Relaxed structures: ThRhGa

Films of ThRhGa with (10-10) faces were cut to different thicknesses. Each has the bulk's composition, and bare surfaces. Indices refer to the conventional cell of the ordered crystal (P-62m). The in-plane lattice was held at the bulk's, and all atoms relaxed.

ThRhGa (P-62m), relaxed in r2SCAN:
{"group": "P-62m", "cell": {"a": 7.182, "c": 4.093}, "sites": [["Ga", "3f", 0, 0.7669, 0], ["Rh", "1b", 0, 0, 0.5], ["Rh", "2c", "1/3", "2/3", 0], ["Th", "3g", 0, 0.4156, 0.5]]}

ThRhGa (P-62m), relaxed in PBEsol:
{"group": "P-62m", "cell": {"a": 7.094, "c": 4.076}, "sites": [["Ga", "3f", 0, 0.7648, 0], ["Rh", "1b", 0, 0, 0.5], ["Rh", "2c", "1/3", "2/3", 0], ["Th", "3g", 0, 0.4156, 0.5]]}

The (10-10) surface of ThRhGa (P-62m), 6.1 Å film, relaxed in r2SCAN:
9
Lattice="7.1817 0 0 0 4.0929 0 0 0 18.1059" pbc="T T F"
Th 5.096 2.046 6.646
Rh 7.028 0 7.079
Ga 2.706 0 7.644
Ga 5.373 0 9.053
Th 0.647 2.046 9.053
Rh 3.819 2.046 9.053
Ga 2.706 0 10.462
Rh 7.028 0 11.027
Th 5.096 2.046 11.46

The (10-10) surface of ThRhGa (P-62m), 6.1 Å film, relaxed in PBEsol:
9
Lattice="7.0943 0 0 0 4.0764 0 0 0 18.1059" pbc="T T F"
Th 5.059 2.038 6.662
Rh 6.958 0 7.105
Ga 2.662 0 7.619
Ga 5.292 0 9.053
Th 0.63 2.038 9.053
Rh 3.74 2.038 9.053
Ga 2.662 0 10.487
Rh 6.958 0 11
Th 5.059 2.038 11.444

The (10-10) surface of ThRhGa (P-62m), 12.3 Å film, relaxed in r2SCAN:
18
Lattice="7.1817 0 0 0 4.0929 0 0 0 24.2492" pbc="T T F"
Th 5.011 2.046 6.66
Rh 6.974 0 7.072
Ga 2.688 0 7.495
Th 0.647 2.046 8.949
Rh 3.703 2.046 9.047
Ga 5.327 0 9.098
Ga 2.779 0 10.428
Rh 0.051 0 11.072
Th 5.139 2.046 11.664
Th 1.548 2.046 12.585
Rh 3.642 0 13.177
Ga 6.37 0 13.821
Ga 1.736 0 15.151
Rh 0.112 2.046 15.202
Th 4.238 2.046 15.301
Ga 6.279 0 16.754
Rh 3.383 0 17.178
Th 1.42 2.046 17.589

The (10-10) surface of ThRhGa (P-62m), 12.3 Å film, relaxed in PBEsol:
18
Lattice="7.0943 0 0 0 4.0764 0 0 0 24.2492" pbc="T T F"
Th 4.988 2.038 6.708
Rh 6.909 0 7.135
Ga 2.642 0 7.517
Th 0.635 2.038 8.997
Ga 5.26 0 9.132
Rh 3.642 2.038 9.07
Ga 2.739 0 10.467
Rh 0.044 0 11.093
Th 5.066 2.038 11.663
Th 1.519 2.038 12.587
Rh 3.591 0 13.156
Ga 6.286 0 13.782
Ga 1.713 0 15.117
Rh 0.095 2.038 15.179
Th 4.182 2.038 15.252
Ga 6.19 0 16.732
Rh 3.362 0 17.115
Th 1.441 2.038 17.542

The (10-10) surface of ThRhGa (P-62m), 18.4 Å film, relaxed in r2SCAN:
27
Lattice="7.1817 0 0 0 4.0929 0 0 0 30.3925" pbc="T T F"
Th 5.006 2.046 6.62
Rh 6.966 0 7.023
Ga 2.686 0 7.45
Th 0.641 2.046 8.905
Rh 3.694 2.046 9.013
Ga 5.323 0 9.054
Ga 2.754 0 10.386
Rh 0.042 0 11.054
Th 5.122 2.046 11.607
Th 1.508 2.046 12.587
Rh 3.604 0 13.136
Ga 6.369 0 13.749
Ga 1.683 0 15.196
Rh 0.033 2.046 15.196
Th 4.216 2.046 15.196
Ga 6.369 0 16.644
Rh 3.604 0 17.257
Th 1.508 2.046 17.805
Th 5.122 2.046 18.785
Rh 0.042 0 19.338
Ga 2.754 0 20.006
Ga 5.323 0 21.338
Rh 3.694 2.046 21.379
Th 0.641 2.046 21.487
Ga 2.686 0 22.942
Rh 6.966 0 23.369
Th 5.006 2.046 23.772

The (10-10) surface of ThRhGa (P-62m), 18.4 Å film, relaxed in PBEsol:
27
Lattice="7.0943 0 0 0 4.0764 0 0 0 30.3925" pbc="T T F"
Th 4.984 2.038 6.706
Rh 6.903 0 7.127
Ga 2.637 0 7.508
Th 0.63 2.038 8.993
Ga 5.256 0 9.128
Rh 3.632 2.038 9.07
Ga 2.72 0 10.465
Rh 0.038 0 11.104
Th 5.051 2.038 11.644
Th 1.488 2.038 12.622
Rh 3.557 0 13.157
Ga 6.281 0 13.754
Ga 1.679 0 15.196
Rh 0.03 2.038 15.196
Th 4.164 2.038 15.196
Ga 6.281 0 16.638
Rh 3.557 0 17.235
Th 1.488 2.038 17.77
Th 5.051 2.038 18.749
Rh 0.038 0 19.289
Ga 2.72 0 19.927
Ga 5.256 0 21.265
Rh 3.632 2.038 21.323
Th 0.63 2.038 21.399
Ga 2.637 0 22.884
Rh 6.903 0 23.266
Th 4.984 2.038 23.687
